Crystal record: PtNi2Cu2Al5 (P4mm)

This crystal was modelled from CoNi2Cu2Al5 (P4mm; itself made from NiAl by substitution) by replacing Co by Pt.

The geometry is from r2SCAN (our DFT code, 500 eV cutoff) under symmetry constraints. Values from the hybrid HSE06 (our DFT code), PBEsol (our DFT code) and the machine-learned potential PET-OMat-S follow a separate relaxation.

Computing times, on virtual CPUs of a shared AMD EPYC server
Method | k-points | One run
r2SCAN (our DFT code) | 11×11×2 | 58 s on 1 CPU
PBEsol (our DFT code) | 11×11×2 | 29 s on 1 CPU
r2SCAN-L (VASP) | 11×11×2 | not given
MS1 (VASP) | 11×11×2 | not given
r2SCAN (our DFT code, second run) | 11×11×2 | 38 s on 1 CPU
HSE06 (our DFT code) | 10×10×2 | 73 s on 4 CPUs
PET-OMat-S | n/a | under 1 s on 1 CPU
One run is the wall time to compute the 10-atom cell from scratch, at fixed geometry with those k-points, plus any analysis of its bands, orbitals and charges, which differs between methods.

The properties listed below are for a state with no moment on Ni. HSE06 tends to make a metal's bands too wide and its moments too large, so a GGA is often nearer to measurement. The density of states is a broadened average over interpolated bands, and can be 20% or more from the value at the Fermi level itself.

The crystal is tetragonal (P4mm). Its primitive cell in extended XYZ format, in Å:
10
Lattice="2.9252 0 0 0 2.9252 0 0 0 14.8854" pbc="T T T"
Al 1.463 1.463 1.595
Al 1.463 1.463 4.603
Al 1.463 1.463 7.383
Al 1.463 1.463 10.173
Al 1.463 1.463 13.461
Pt 0 0 11.854
Ni 0 0 5.941
Ni 0 0 8.781
Cu 0 0 0.119
Cu 0 0 3.075

Property | r2SCAN | HSE06 | PBEsol | PET-OMat-S
Formation energy (eV/atom) | −0.553 | −0.592 | −0.537 | −0.522
Volume per atom (Å³) | 12.74 | 12.88 | 12.70 | 13.05
Bulk modulus (GPa) | 162 | 150 | 159 | 142
Density of states at E_F (states/eV per atom) | 0.29 | 0.21 | 0.31 | n/a
Shear modulus (GPa) | 55 | 62 | 53 | 36
Debye temperature from elasticity (K) | 390 | 412 | 381 | 316
Highest phonon at Γ (cm⁻¹) | n/a | 361 | 370 | 367

It has no band gap in r2SCAN. It has none in HSE06 either. The force field EAM has no result, as it relaxes the crystal to another structure.

At 0 K, PBEsol finds no imaginary vibration at the zone centre.